Relaxed structures: Y2AgAl8

In Y2AgAl8, one Al atom in 24 (site 2 of 3) was replaced by Zn or Sn. All runs used one cell of 33 atoms, in which the atoms and the lattice relaxed.

Y2AgAl8 (Cmmm), relaxed in r2SCAN (VASP):
{"group": "Cmmm", "cell": {"a": 6.104, "b": 6.113, "c": 11.198}, "sites": [["Ag", "2a", 0, 0, 0], ["Al", "4f", 0.25, 0.25, 0.5], ["Al", "4l", 0, 0.5, 0.3061], ["Al", "8m", 0.25, 0.25, 0.1305], ["Y", "4k", 0, 0, 0.3144]]}

Y2AgAl8 (Cmmm), relaxed in PBEsol (VASP):
{"group": "Cmmm", "cell": {"a": 6.08, "b": 6.089, "c": 11.142}, "sites": [["Ag", "2a", 0, 0, 0], ["Al", "4f", 0.25, 0.25, 0.5], ["Al", "4l", 0, 0.5, 0.3082], ["Al", "8m", 0.25, 0.25, 0.131], ["Y", "4k", 0, 0, 0.3144]]}

Zn substituting for Al (site 2 of 3) in Y2AgAl8 (Cmmm), 1 in 24, relaxed in r2SCAN (VASP):
{"group": "Cmm2", "cell": {"a": 6.108, "b": 18.321, "c": 11.178}, "sites": [["Ag", "2b", 0, 0.5, 0.9998], ["Ag", "4e", 0, 0.1665, 0.9994], ["Al", "2a", 0, 0, 0.3043], ["Al", "4c", 0.25, 0.25, 0.1306], ["Al", "4c", 0.25, 0.25, 0.4997], ["Al", "4c", 0.25, 0.25, 0.869], ["Al", "4e", 0, 0.3334, 0.307], ["Al", "4e", 0, 0.3338, 0.6928], ["Al", "8f", 0.2488, 0.0829, 0.5005], ["Al", "8f", 0.2492, 0.4166, 0.1304], ["Al", "8f", 0.2497, 0.0828, 0.8682], ["Y", "2b", 0, 0.5, 0.3144], ["Y", "2b", 0, 0.5, 0.6854], ["Y", "4e", 0, 0.1666, 0.3142], ["Y", "4e", 0, 0.1671, 0.6856], ["Zn", "2a", 0, 0, 0.7029]]}

Zn substituting for Al (site 2 of 3) in Y2AgAl8 (Cmmm), 1 in 24, relaxed in PBEsol (VASP):
{"group": "Cmm2", "cell": {"a": 6.085, "b": 18.241, "c": 11.114}, "sites": [["Ag", "2b", 0, 0.5, 0.9996], ["Ag", "4e", 0, 0.1665, 0.9994], ["Al", "2a", 0, 0, 0.3063], ["Al", "4c", 0.25, 0.25, 0.131], ["Al", "4c", 0.25, 0.25, 0.4998], ["Al", "4c", 0.25, 0.25, 0.8687], ["Al", "4e", 0, 0.3335, 0.3092], ["Al", "4e", 0, 0.3339, 0.691], ["Al", "8f", 0.2477, 0.0825, 0.501], ["Al", "8f", 0.2486, 0.0825, 0.8674], ["Al", "8f", 0.2491, 0.4166, 0.1308], ["Y", "2b", 0, 0.5, 0.3146], ["Y", "2b", 0, 0.5, 0.6855], ["Y", "4e", 0, 0.1665, 0.3143], ["Y", "4e", 0, 0.1672, 0.6857], ["Zn", "2a", 0, 0, 0.699]]}

Sn substituting for Al (site 2 of 3) in Y2AgAl8 (Cmmm), 1 in 24, relaxed in r2SCAN (VASP):
{"group": "Cmm2", "cell": {"a": 6.155, "b": 18.45, "c": 11.208}, "sites": [["Ag", "2b", 0, 0.5, 0.0004], ["Ag", "4e", 0, 0.1667, 0.001], ["Al", "2a", 0, 0, 0.3088], ["Al", "4c", 0.25, 0.25, 0.1298], ["Al", "4c", 0.25, 0.25, 0.4989], ["Al", "4c", 0.25, 0.25, 0.8696], ["Al", "4e", 0, 0.3324, 0.6923], ["Al", "4e", 0, 0.3333, 0.3039], ["Al", "8f", 0.2336, 0.4104, 0.874], ["Al", "8f", 0.2393, 0.4124, 0.4963], ["Al", "8f", 0.2468, 0.082, 0.131], ["Sn", "2a", 0, 0, 0.6991], ["Y", "2b", 0, 0.5, 0.3143], ["Y", "2b", 0, 0.5, 0.685], ["Y", "4e", 0, 0.1668, 0.6846], ["Y", "4e", 0, 0.1669, 0.3134]]}

Sn substituting for Al (site 2 of 3) in Y2AgAl8 (Cmmm), 1 in 24, relaxed in PBEsol (VASP):
{"group": "Cmm2", "cell": {"a": 6.124, "b": 18.359, "c": 11.16}, "sites": [["Ag", "2b", 0, 0.5, 0.0004], ["Ag", "4e", 0, 0.1666, 0.001], ["Al", "2a", 0, 0, 0.3114], ["Al", "4c", 0.25, 0.25, 0.1302], ["Al", "4c", 0.25, 0.25, 0.4989], ["Al", "4c", 0.25, 0.25, 0.8692], ["Al", "4e", 0, 0.3326, 0.6902], ["Al", "4e", 0, 0.3332, 0.3059], ["Al", "8f", 0.2353, 0.411, 0.8732], ["Al", "8f", 0.2413, 0.4132, 0.4966], ["Al", "8f", 0.2473, 0.0822, 0.1316], ["Sn", "2a", 0, 0, 0.6957], ["Y", "2b", 0, 0.5, 0.3142], ["Y", "2b", 0, 0.5, 0.6854], ["Y", "4e", 0, 0.1669, 0.6849], ["Y", "4e", 0, 0.1669, 0.3134]]}
